Relaxed structures: In4S3Se3

In In4S3Se3, one Se atom in 9 (site 2 of 3) was replaced by P, Cl or Br. All runs used one cell of 30 atoms, in which the atoms and the lattice relaxed.

In4S3Se3 (Cm), relaxed in r2SCAN:
{"group": "Cm", "cell": {"a": 13.416, "b": 4.071, "c": 11.49, "beta": 114.88}, "sites": [["In", "2a", 0.154, 0, 0.0855], ["In", "2a", 0.1572, 0, 0.581], ["In", "2a", 0.3418, 0.5, 0.4295], ["In", "2a", 0.3429, 0.5, 0.9278], ["S", "2a", 0.0011, 0, 0.6321], ["S", "2a", 0.1634, 0.5, 0.4518], ["S", "2a", 0.4968, 0.5, 0.135], ["Se", "2a", 0.1514, 0.5, 0.9381], ["Se", "2a", 0.3446, 0, 0.2858], ["Se", "2a", 0.3468, 0, 0.7835]]}

In4S3Se3 (Cm), relaxed in PBEsol:
{"group": "Cm", "cell": {"a": 13.185, "b": 4.032, "c": 11.252, "beta": 114.65}, "sites": [["In", "2a", 0.1541, 0, 0.0864], ["In", "2a", 0.1576, 0, 0.5824], ["In", "2a", 0.3418, 0.5, 0.4296], ["In", "2a", 0.3427, 0.5, 0.9284], ["S", "2a", 0.0006, 0, 0.6384], ["S", "2a", 0.1583, 0.5, 0.4459], ["S", "2a", 0.4963, 0.5, 0.1412], ["Se", "2a", 0.1457, 0.5, 0.9314], ["Se", "2a", 0.3503, 0, 0.2841], ["Se", "2a", 0.3526, 0, 0.7824]]}

In4S3Se3 (Cm), relaxed in r2SCAN+D3(BJ):
{"group": "Cm", "cell": {"a": 13.307, "b": 4.046, "c": 11.284, "beta": 114.76}, "sites": [["In", "2a", 0.1539, 0, 0.0858], ["In", "2a", 0.1563, 0, 0.5805], ["In", "2a", 0.3419, 0.5, 0.4301], ["In", "2a", 0.3434, 0.5, 0.9287], ["S", "2a", 0.0012, 0, 0.6363], ["S", "2a", 0.1604, 0.5, 0.4474], ["S", "2a", 0.4975, 0.5, 0.1395], ["Se", "2a", 0.1493, 0.5, 0.9345], ["Se", "2a", 0.3473, 0, 0.285], ["Se", "2a", 0.3488, 0, 0.7822]]}

In4S3Se3 (Cm), relaxed in HISS:
{"group": "Cm", "cell": {"a": 13.353, "b": 4.056, "c": 11.48, "beta": 114.84}, "sites": [["In", "2a", 0.1536, 0, 0.0849], ["In", "2a", 0.1579, 0, 0.5809], ["In", "2a", 0.3422, 0.5, 0.4287], ["In", "2a", 0.3423, 0.5, 0.927], ["S", "2a", 0.0011, 0, 0.6288], ["S", "2a", 0.1672, 0.5, 0.4564], ["S", "2a", 0.496, 0.5, 0.1316], ["Se", "2a", 0.1531, 0.5, 0.9411], ["Se", "2a", 0.3418, 0, 0.286], ["Se", "2a", 0.3447, 0, 0.7846]]}

P substituting for Se (site 2 of 3) in In4S3Se3 (Cm), 1 in 9, spin-polarized, relaxed in r2SCAN:
30
Lattice="6.7275 -6.1267 0.0232 6.7275 6.1267 0.0232 -4.998 0 10.3166" pbc="T T T"
In 8.325 -2.067 0.859
In 1.637 0 0.877
In 8.325 2.067 0.859
S 5.992 -2.099 1.439
S 12.743 0 1.414
S 5.992 2.099 1.439
Se 3.178 -4.069 2.961
Se 3.205 0 2.98
Se 3.178 4.069 2.961
In 2.445 -2.038 4.462
In 9.182 0 4.453
In 2.445 2.038 4.462
S 6.669 -4.096 4.676
S 6.676 0 4.663
S 6.669 4.096 4.676
In 5.952 -2.042 5.992
In -0.768 0 6.003
In 5.952 2.042 5.992
S -3.115 0 6.52
S 3.619 -2.021 6.572
S 3.619 2.021 6.572
Se 0.769 -4.065 8.083
Se 0.769 0 8.146
Se 0.769 4.065 8.083
In 6.701 0 9.548
In -0.06 -2.057 9.595
In -0.06 2.057 9.595
Se 4.055 -4.107 9.671
Se 4.055 4.107 9.671
P 4.19 0 9.958

P substituting for Se (site 2 of 3) in In4S3Se3 (Cm), 1 in 9, spin-polarized, relaxed in PBEsol:
30
Lattice="6.598 -6.0109 0.0583 6.598 6.0109 0.0583 -4.8471 0 10.1019" pbc="T T T"
In 8.244 -1.892 0.844
In 8.244 1.892 0.844
In 1.612 0 0.873
S 5.919 -2.171 1.504
S 12.458 0 1.538
S 5.919 2.171 1.504
Se 3.229 -4.003 2.909
Se 3.25 0 2.919
Se 3.229 4.003 2.909
In 2.418 -2.007 4.39
In 9.02 0 4.434
In 2.418 2.007 4.39
S 6.517 -4.018 4.593
S 6.515 0 4.559
S 6.517 4.018 4.593
In -0.745 0 5.948
In 5.869 -1.996 5.975
In 5.869 1.996 5.975
S 3.524 -1.99 6.545
S -3.094 0 6.478
S 3.524 1.99 6.545
Se 0.879 -4.033 7.964
Se 0.905 0 7.991
Se 0.879 4.033 7.964
In 0.021 -2.026 9.435
P 3.945 0 9.381
In 0.021 2.026 9.435
Se 4.02 -4.016 9.467
In 6.451 0 9.482
Se 4.02 4.016 9.467

P substituting for Se (site 2 of 3) in In4S3Se3 (Cm), 1 in 9, spin-polarized, relaxed in r2SCAN+D3(BJ):
30
Lattice="6.6727 -6.0914 0.0466 6.6727 6.0914 0.0466 -4.9207 0 10.1005" pbc="T T T"
In 8.257 -2.049 0.864
In 1.614 0 0.871
In 8.257 2.049 0.864
S 5.94 -2.087 1.486
S 12.619 0 1.48
S 5.94 2.087 1.486
Se 3.203 -4.046 2.903
Se 3.228 0 2.926
Se 3.203 4.046 2.903
In 2.441 -2.027 4.395
In 9.122 0 4.402
In 2.441 2.027 4.395
S 6.614 -4.074 4.567
S 6.62 0 4.55
S 6.614 4.074 4.567
In 5.918 -2.03 5.894
In -0.749 0 5.885
In 5.918 2.03 5.894
S -3.086 0 6.428
S 3.598 -2.001 6.511
S 3.598 2.001 6.511
Se 0.828 -4.041 7.92
Se 0.828 4.041 7.92
Se 0.831 0 7.986
In -0.022 -2.045 9.426
In 6.672 0 9.393
In -0.022 2.045 9.426
Se 4.048 -4.086 9.464
Se 4.048 4.086 9.464
P 4.158 0 9.704

P substituting for Se (site 2 of 3) in In4S3Se3 (Cm), 1 in 9, spin-polarized, relaxed in HISS:
30
Lattice="6.7019 -6.1017 0.0224 6.7019 6.1017 0.0224 -4.9802 0 10.3458" pbc="T T T"
In 8.291 -2.068 0.868
In 1.645 0 0.873
In 8.291 2.068 0.868
S 5.97 -2.086 1.393
S 12.718 0 1.378
S 5.97 2.086 1.393
Se 3.12 -4.051 2.977
Se 3.156 0 2.991
Se 3.12 4.051 2.977
In 2.442 -2.028 4.466
In 9.15 0 4.456
In 2.442 2.028 4.466
S -0.034 -2.024 4.718
S 6.673 0 4.728
S -0.034 2.024 4.718
In 5.933 -2.034 6.007
In -0.765 0 6.014
In 5.933 2.034 6.007
S 3.616 -2.011 6.546
S -3.094 0 6.498
S 3.616 2.011 6.546
Se 0.727 -4.05 8.111
Se 0.727 4.05 8.111
Se 0.717 0 8.167
In -0.062 -2.049 9.604
In 6.696 0 9.569
In -0.062 2.049 9.604
Se 4.048 -4.086 9.73
Se 4.048 4.086 9.73
P 4.216 0 10.065

Cl substituting for Se (site 2 of 3) in In4S3Se3 (Cm), 1 in 9, relaxed in r2SCAN:
30
Lattice="6.7334 -6.1834 0.0824 6.7334 6.1834 0.0824 -4.9102 0 10.361" pbc="T T T"
In 1.679 0 0.925
In 8.3 -2.217 1.083
In 8.3 2.217 1.083
S 5.949 -1.984 1.462
S 12.773 0 1.548
S 5.949 1.984 1.462
Se 3.215 -4.111 3.025
Se 3.232 0 3.039
Se 3.215 4.111 3.025
In 2.501 -2.053 4.535
In 2.501 2.053 4.535
In 9.236 0 4.595
S 6.726 -4.13 4.758
S 6.732 0 4.774
S 6.726 4.13 4.758
In -0.721 0 6.005
In 5.99 -2.068 6.063
In 5.99 2.068 6.063
S -3.066 0 6.543
S 3.658 -2.049 6.649
S 3.658 2.049 6.649
Se 0.806 -4.077 8.115
Se 0.822 0 8.144
Se 0.806 4.077 8.115
In 0.046 -2.049 9.619
In 0.046 2.049 9.619
In 6.973 0 9.666
Se 4.147 -4.129 9.813
Se 4.147 4.129 9.813
Cl 4.327 0 10.176

Cl substituting for Se (site 2 of 3) in In4S3Se3 (Cm), 1 in 9, relaxed in PBEsol:
30
Lattice="6.6153 -6.1276 0.1069 6.6153 6.1276 0.1069 -4.7834 0 10.1268" pbc="T T T"
In 1.659 0 0.919
In 8.155 -2.209 1.109
In 8.155 2.209 1.109
S 5.808 -1.965 1.516
S 5.808 1.965 1.516
S 12.525 0 1.628
Se 3.257 -4.069 2.959
Se 3.275 0 2.973
Se 3.257 4.069 2.959
In 2.469 -2.034 4.451
In 9.092 0 4.537
In 2.469 2.034 4.451
S 6.583 -4.093 4.621
S 6.592 0 4.641
S 6.583 4.093 4.621
In -0.687 0 5.888
In 5.896 -2.05 5.975
In 5.896 2.05 5.975
S -3.022 0 6.466
S 3.571 -2.038 6.594
S 3.571 2.038 6.594
Se 0.913 -4.033 7.929
Se 0.913 4.033 7.929
Se 0.925 0 7.96
In 0.081 -2.029 9.419
In 0.081 2.029 9.419
In 6.891 0 9.495
Se 4.072 -4.095 9.551
Se 4.072 4.095 9.551
Cl 4.263 0 9.95

Cl substituting for Se (site 2 of 3) in In4S3Se3 (Cm), 1 in 9, relaxed in r2SCAN+D3(BJ):
30
Lattice="6.6819 -6.1453 0.1031 6.6819 6.1453 0.1031 -4.838 0 10.1436" pbc="T T T"
In 1.661 0 0.919
In 8.234 -2.2 1.089
In 8.234 2.2 1.089
S 5.891 -1.976 1.505
S 5.891 1.976 1.505
S 12.661 0 1.607
Se 3.243 -4.084 2.966
Se 3.254 0 2.99
Se 3.243 4.084 2.966
In 2.497 -2.044 4.47
In 9.184 0 4.54
In 2.497 2.044 4.47
S 6.674 -4.104 4.638
S 6.674 4.104 4.638
S 6.683 0 4.653
In -0.701 0 5.879
In 5.956 -2.054 5.958
In 5.956 2.054 5.958
S -3.033 0 6.451
S 3.64 -2.028 6.587
S 3.64 2.028 6.587
Se 0.866 -4.047 7.943
Se 0.866 4.047 7.943
Se 0.882 0 7.978
In 0.077 -2.036 9.442
In 0.077 2.036 9.442
In 6.945 0 9.505
Se 4.135 -4.105 9.599
Se 4.135 4.105 9.599
Cl 4.299 0 9.942

Br substituting for Se (site 2 of 3) in In4S3Se3 (Cm), 1 in 9, relaxed in r2SCAN:
30
Lattice="6.75 -6.2126 0.0868 6.75 6.2126 0.0868 -4.9155 0 10.3549" pbc="T T T"
In 1.703 0 0.952
In 8.294 -2.276 1.127
In 8.294 2.276 1.127
S 5.948 -2 1.478
S 5.948 2 1.478
S 12.824 0 1.557
Se 3.215 -4.127 3.032
Se 3.215 4.127 3.032
Se 3.255 0 3.06
In 2.511 -2.061 4.548
In 2.511 2.061 4.548
In 9.251 0 4.599
S 6.754 -4.152 4.757
S 6.751 0 4.773
S 6.754 4.152 4.757
In -0.723 0 5.987
In 6.016 -2.08 6.053
In 6.016 2.08 6.053
S -3.071 0 6.53
S 3.683 -2.067 6.651
S 3.683 2.067 6.651
Se 0.82 -4.081 8.102
Se 0.8 0 8.142
Se 0.82 4.081 8.102
In 0.054 -2.062 9.617
In 7.084 0 9.644
In 0.054 2.062 9.617
Se 4.164 -4.158 9.835
Se 4.164 4.158 9.835
Br 4.291 0 10.05

Br substituting for Se (site 2 of 3) in In4S3Se3 (Cm), 1 in 9, relaxed in PBEsol:
30
Lattice="6.627 -6.1553 0.1131 6.627 6.1553 0.1131 -4.7825 0 10.127" pbc="T T T"
In 1.674 0 0.936
In 8.149 -2.264 1.146
In 8.149 2.264 1.146
S 5.809 -1.97 1.535
S 5.809 1.97 1.535
S 12.559 0 1.645
Se 3.251 -4.087 2.966
Se 3.286 0 2.989
Se 3.251 4.087 2.966
In 2.485 -2.041 4.466
In 9.106 0 4.548
In 2.485 2.041 4.466
S 6.611 -4.113 4.632
S 6.609 0 4.649
S 6.611 4.113 4.632
In -0.684 0 5.879
In 5.925 -2.06 5.975
In 5.925 2.06 5.975
S -3.022 0 6.459
S 3.599 -2.053 6.601
S 3.599 2.053 6.601
Se 0.923 -4.044 7.934
Se 0.923 4.044 7.934
Se 0.904 0 7.972
In 0.089 -2.041 9.431
In 0.089 2.041 9.431
In 6.983 0 9.496
Se 4.085 -4.123 9.571
Se 4.085 4.123 9.571
Br 4.219 0 9.805

Br substituting for Se (site 2 of 3) in In4S3Se3 (Cm), 1 in 9, relaxed in r2SCAN+D3(BJ):
30
Lattice="6.6957 -6.1774 0.1131 6.6957 6.1774 0.1131 -4.8326 0 10.1312" pbc="T T T"
In 1.685 0 0.947
In 8.226 -2.262 1.143
In 8.226 2.262 1.143
S 5.887 -1.986 1.522
S 5.887 1.986 1.522
S 12.707 0 1.634
Se 3.244 -4.104 2.975
Se 3.277 0 3.012
Se 3.244 4.104 2.975
In 2.51 -2.052 4.483
In 2.51 2.052 4.483
S 6.703 -4.127 4.639
In 9.199 0 4.554
S 6.703 4.127 4.639
S 6.704 0 4.657
In -0.699 0 5.853
In 5.984 -2.067 5.951
In 5.984 2.067 5.951
S -3.032 0 6.437
S 3.667 -2.051 6.589
S 3.667 2.051 6.589
Se 0.884 -4.056 7.93
Se 0.884 4.056 7.93
Se 0.865 0 7.968
In 0.095 -2.05 9.434
In 0.095 2.05 9.434
In 7.061 0 9.495
Se 4.158 -4.136 9.621
Se 4.158 4.136 9.621
Br 4.272 0 9.829
